Relaxed structures: Hf6ZrNbN8

The amount of C in Hf6ZrNbN8 was varied, by putting it in place of one N atom (site 7 of 8) in cells of 48 and 16 atoms. In each cell the atoms and the lattice relaxed.

Hf6ZrNbN8 (P3m1), relaxed in PBEsol (VASP):
{"group": "P3m1", "cell": {"a": 3.102, "c": 21.634}, "sites": [["Hf", "1b", "1/3", "2/3", 0.312], ["Hf", "1b", "1/3", "2/3", 0.562], ["Hf", "1c", "2/3", "1/3", 0.189], ["Hf", "1c", "2/3", "1/3", 0.4375], ["Hf", "1c", "2/3", "1/3", 0.6864], ["Hf", "1c", "2/3", "1/3", 0.9371], ["N", "1a", 0, 0, 0.0026], ["N", "1a", 0, 0, 0.1239], ["N", "1a", 0, 0, 0.2502], ["N", "1a", 0, 0, 0.3745], ["N", "1a", 0, 0, 0.4995], ["N", "1a", 0, 0, 0.624], ["N", "1a", 0, 0, 0.7485], ["N", "1a", 0, 0, 0.8767], ["Nb", "1b", "1/3", "2/3", 0.0631], ["Zr", "1b", "1/3", "2/3", 0.8129]]}

C substituting for N (site 7 of 8) in Hf6ZrNbN8 (P3m1), 4.17% C, relaxed in r2SCAN (VASP):
{"group": "P31m", "cell": {"a": 5.411, "c": 21.774}, "sites": [["C", "1a", 0, 0, 0.7487], ["Hf", "3c", 0, 0.3331, 0.5617], ["Hf", "3c", 0, 0.3333, 0.3119], ["Hf", "3c", 0, 0.666, 0.6869], ["Hf", "3c", 0, 0.6666, 0.4374], ["Hf", "3c", 0, 0.6667, 0.1893], ["Hf", "3c", 0, 0.6667, 0.937], ["N", "1a", 0, 0, 0.0026], ["N", "1a", 0, 0, 0.1245], ["N", "1a", 0, 0, 0.2503], ["N", "1a", 0, 0, 0.3744], ["N", "1a", 0, 0, 0.4989], ["N", "1a", 0, 0, 0.6228], ["N", "1a", 0, 0, 0.8779], ["N", "2b", "1/3", "2/3", 0.0025], ["N", "2b", "1/3", "2/3", 0.1245], ["N", "2b", "1/3", "2/3", 0.2503], ["N", "2b", "1/3", "2/3", 0.3744], ["N", "2b", "1/3", "2/3", 0.4992], ["N", "2b", "1/3", "2/3", 0.6233], ["N", "2b", "1/3", "2/3", 0.7482], ["N", "2b", "1/3", "2/3", 0.8774], ["Nb", "3c", 0, 0.3334, 0.0633], ["Zr", "3c", 0, 0.3339, 0.8125]]}

C substituting for N (site 7 of 8) in Hf6ZrNbN8 (P3m1), 4.17% C, relaxed in PBEsol (VASP):
{"group": "P31m", "cell": {"a": 5.383, "c": 21.623}, "sites": [["C", "1a", 0, 0, 0.7491], ["Hf", "3c", 0, 0.3331, 0.5618], ["Hf", "3c", 0, 0.3333, 0.3119], ["Hf", "3c", 0, 0.6658, 0.687], ["Hf", "3c", 0, 0.6666, 0.4373], ["Hf", "3c", 0, 0.6667, 0.1888], ["Hf", "3c", 0, 0.6667, 0.9374], ["N", "1a", 0, 0, 0.003], ["N", "1a", 0, 0, 0.1239], ["N", "1a", 0, 0, 0.2499], ["N", "1a", 0, 0, 0.3743], ["N", "1a", 0, 0, 0.4989], ["N", "1a", 0, 0, 0.6231], ["N", "1a", 0, 0, 0.8779], ["N", "2b", "1/3", "2/3", 0.003], ["N", "2b", "1/3", "2/3", 0.1239], ["N", "2b", "1/3", "2/3", 0.2499], ["N", "2b", "1/3", "2/3", 0.3743], ["N", "2b", "1/3", "2/3", 0.4991], ["N", "2b", "1/3", "2/3", 0.6235], ["N", "2b", "1/3", "2/3", 0.7486], ["N", "2b", "1/3", "2/3", 0.8776], ["Nb", "3c", 0, 0.3334, 0.0632], ["Zr", "3c", 0, 0.3342, 0.8127]]}

C substituting for N (site 7 of 8) in Hf6ZrNbN8 (P3m1), 12.5% C, relaxed in r2SCAN (VASP):
16
Lattice="3.133 0 0 -1.5665 2.7133 0 0 0 21.8101" pbc="T T T"
N 0 0 0.076
Nb 0 1.809 1.39
N 0 0 2.723
Hf 1.567 0.904 4.132
N 0 0 5.458
Hf 0 1.809 6.797
N 0 0 8.157
Hf 1.567 0.904 9.536
N 0 0 10.86
Hf 0 1.809 12.229
N 0 0 13.549
Hf 1.567 0.904 15.005
C 0 0 16.325
Zr 0 1.809 17.704
N 0 0 19.184
Hf 1.567 0.904 20.451

C substituting for N (site 7 of 8) in Hf6ZrNbN8 (P3m1), 12.5% C, relaxed in PBEsol (VASP):
16
Lattice="3.1169 0 0 -1.5585 2.6993 0 0 0 21.6563" pbc="T T T"
N 0 0 0.083
Nb 0 1.8 1.379
N 0 0 2.692
Hf 1.558 0.9 4.093
N 0 0 5.412
Hf 0 1.8 6.749
N 0 0 8.097
Hf 1.558 0.9 9.464
N 0 0 10.784
Hf 0 1.8 12.147
N 0 0 13.459
Hf 1.558 0.9 14.897
C 0 0 16.22
Zr 0 1.8 17.589
N 0 0 19.047
Hf 1.558 0.9 20.312
